Relaxed structures: CoAl2

Films of CoAl2 with (001) faces were cut to different thicknesses. Each has the bulk's composition, and bare surfaces. The in-plane lattice was held at the bulk's, and all atoms relaxed.

CoAl2 (I4/mmm), relaxed in PBEsol (VASP):
{"group": "I4/mmm", "cell": {"a": 3.011, "c": 8.313}, "sites": [["Al", "4e", 0, 0, 0.3469], ["Co", "2a", 0, 0, 0]]}

The (001) surface of CoAl2 (I4/mmm), 4.1 Å film, relaxed in PBEsol (VASP):
3
Lattice="3.0109 0 0 0 3.0109 0 0 0 15.5438" pbc="T T F"
Al 0 0 6.474
Co 1.505 1.505 7.772
Al 0 0 9.07

The (001) surface of CoAl2 (I4/mmm), 4.1 Å film, relaxed in PBE (our DFT code):
3
Lattice="3.0472 0 0 0 3.0472 0 0 0 15.5438" pbc="T T F"
Al 0 0 6.465
Co 1.524 1.524 7.772
Al 0 0 9.079

The (001) surface of CoAl2 (I4/mmm), 4.1 Å film, relaxed in r2SCAN (our DFT code):
3
Lattice="3.0067 0 0 0 3.0067 0 0 0 15.5438" pbc="T T F"
Al 0 0 6.473
Co 1.503 1.503 7.772
Al 0 0 9.071

The (001) surface of CoAl2 (I4/mmm), 8.3 Å film, relaxed in PBEsol (VASP):
6
Lattice="3.0109 0 0 0 3.0109 0 0 0 19.6909" pbc="T T F"
Al 0 0 6.488
Co 1.505 1.505 7.748
Al 0 0 9.033
Al 1.505 1.505 10.658
Co 0 0 11.943
Al 1.505 1.505 13.203

The (001) surface of CoAl2 (I4/mmm), 8.3 Å film, relaxed in PBE (our DFT code):
6
Lattice="3.0472 0 0 0 3.0472 0 0 0 19.6909" pbc="T T F"
Al 0 0 6.481
Co 1.524 1.524 7.741
Al 0 0 9.04
Al 1.524 1.524 10.651
Co 0 0 11.95
Al 1.524 1.524 13.21

The (001) surface of CoAl2 (I4/mmm), 8.3 Å film, relaxed in r2SCAN (our DFT code):
6
Lattice="3.0067 0 0 0 3.0067 0 0 0 19.6909" pbc="T T F"
Al 0 0 6.492
Co 1.503 1.503 7.737
Al 0 0 9.035
Al 1.503 1.503 10.656
Co 0 0 11.954
Al 1.503 1.503 13.198

The (001) surface of CoAl2 (I4/mmm), 12.4 Å film, relaxed in PBEsol (VASP):
9
Lattice="3.0109 0 0 0 3.0109 0 0 0 23.8379" pbc="T T F"
Al 0 0 6.502
Co 1.505 1.505 7.742
Al 0 0 9.039
Al 1.505 1.505 10.653
Co 0 0 11.919
Al 1.505 1.505 13.185
Al 0 0 14.799
Co 1.505 1.505 16.096
Al 0 0 17.336

The (001) surface of CoAl2 (I4/mmm), 12.4 Å film, relaxed in PBE (our DFT code):
9
Lattice="3.0472 0 0 0 3.0472 0 0 0 23.8379" pbc="T T F"
Al 0 0 6.491
Co 1.524 1.524 7.735
Al 0 0 9.042
Al 1.524 1.524 10.644
Co 0 0 11.919
Al 1.524 1.524 13.194
Al 0 0 14.796
Co 1.524 1.524 16.103
Al 0 0 17.347

The (001) surface of CoAl2 (I4/mmm), 12.4 Å film, relaxed in r2SCAN (our DFT code):
9
Lattice="3.0067 0 0 0 3.0067 0 0 0 23.8379" pbc="T T F"
Al 0 0 6.51
Co 1.503 1.503 7.732
Al 0 0 9.043
Al 1.503 1.503 10.651
Co 0 0 11.919
Al 1.503 1.503 13.187
Al 0 0 14.795
Co 1.503 1.503 16.105
Al 0 0 17.328

The (001) surface of CoAl2 (I4/mmm), 16.6 Å film, relaxed in PBEsol (VASP):
12
Lattice="3.0109 0 0 0 3.0109 0 0 0 27.985" pbc="T T F"
Al 0 0 6.508
Co 1.505 1.505 7.739
Al 0 0 9.041
Al 1.505 1.505 10.651
Co 0 0 11.909
Al 1.505 1.505 13.186
Al 0 0 14.799
Co 1.505 1.505 16.076
Al 0 0 17.334
Al 1.505 1.505 18.944
Co 0 0 20.246
Al 1.505 1.505 21.477

The (001) surface of CoAl2 (I4/mmm), 16.6 Å film, relaxed in PBE (our DFT code):
12
Lattice="3.0472 0 0 0 3.0472 0 0 0 27.985" pbc="T T F"
Al 0 0 6.489
Co 1.524 1.524 7.724
Al 0 0 9.038
Al 1.524 1.524 10.637
Co 0 0 11.905
Al 1.524 1.524 13.191
Al 0 0 14.794
Co 1.524 1.524 16.08
Al 0 0 17.348
Al 1.524 1.524 18.947
Co 0 0 20.261
Al 1.524 1.524 21.496

The (001) surface of CoAl2 (I4/mmm), 16.6 Å film, relaxed in r2SCAN (our DFT code):
12
Lattice="3.0067 0 0 0 3.0067 0 0 0 27.985" pbc="T T F"
Al 0 0 6.513
Co 1.503 1.503 7.727
Al 0 0 9.043
Al 1.503 1.503 10.649
Co 0 0 11.908
Al 1.503 1.503 13.188
Al 0 0 14.797
Co 1.503 1.503 16.077
Al 0 0 17.336
Al 1.503 1.503 18.942
Co 0 0 20.258
Al 1.503 1.503 21.473
